Relaxed structures: Al2Cu

In Al2Cu, one Cu atom in 9 was replaced by Co, Pd or Ag. All runs used one cell of 27 atoms, in which the atoms and the lattice relaxed.

Co substituting for Cu in Al2Cu (P-3m1), 1 in 9, relaxed in r2SCAN (VASP):
{"group": "R-3m", "cell": {"a": 8.438, "c": 18.513}, "sites": [["Al", "18h", 0.1093, 0.2186, 0.8967], ["Al", "18h", 0.1109, 0.5555, 0.8936], ["Al", "18h", 0.1111, 0.5555, 0.2274], ["Co", "3a", 0, 0, 0], ["Cu", "6c", 0, 0, 0.3334], ["Cu", "18f", 0, 0.3336, 0]]}

Co substituting for Cu in Al2Cu (P-3m1), 1 in 9, relaxed in PBEsol (VASP):
{"group": "R-3m", "cell": {"a": 8.479, "c": 18.439}, "sites": [["Al", "18h", 0.1092, 0.2184, 0.8971], ["Al", "18h", 0.1109, 0.5554, 0.8939], ["Al", "18h", 0.1109, 0.5555, 0.2278], ["Co", "3a", 0, 0, 0], ["Cu", "6c", 0, 0, 0.3333], ["Cu", "18f", 0, 0.3337, 0]]}

Pd substituting for Cu in Al2Cu (P-3m1), 1 in 9, relaxed in r2SCAN (VASP):
{"group": "R-3m", "cell": {"a": 8.488, "c": 18.611}, "sites": [["Al", "18h", 0.1086, 0.5543, 0.5607], ["Al", "18h", 0.111, 0.2221, 0.2271], ["Al", "18h", 0.1111, 0.2222, 0.5607], ["Cu", "6c", 0, 0, 0.3335], ["Cu", "18f", 0, 0.3373, 0], ["Pd", "3a", 0, 0, 0]]}

Pd substituting for Cu in Al2Cu (P-3m1), 1 in 9, relaxed in PBEsol (VASP):
{"group": "R-3m", "cell": {"a": 8.53, "c": 18.526}, "sites": [["Al", "18h", 0.1085, 0.5543, 0.5611], ["Al", "18h", 0.1111, 0.2221, 0.2275], ["Al", "18h", 0.1111, 0.2222, 0.5611], ["Cu", "6c", 0, 0, 0.3335], ["Cu", "18f", 0, 0.3367, 0], ["Pd", "3a", 0, 0, 0]]}

Ag substituting for Cu in Al2Cu (P-3m1), 1 in 9, relaxed in r2SCAN (VASP):
{"group": "R-3m", "cell": {"a": 8.497, "c": 18.775}, "sites": [["Ag", "3a", 0, 0, 0], ["Al", "18h", 0.1057, 0.5528, 0.559], ["Al", "18h", 0.111, 0.222, 0.2275], ["Al", "18h", 0.1111, 0.2222, 0.5609], ["Cu", "6c", 0, 0, 0.3335], ["Cu", "18f", 0, 0.3381, 0]]}
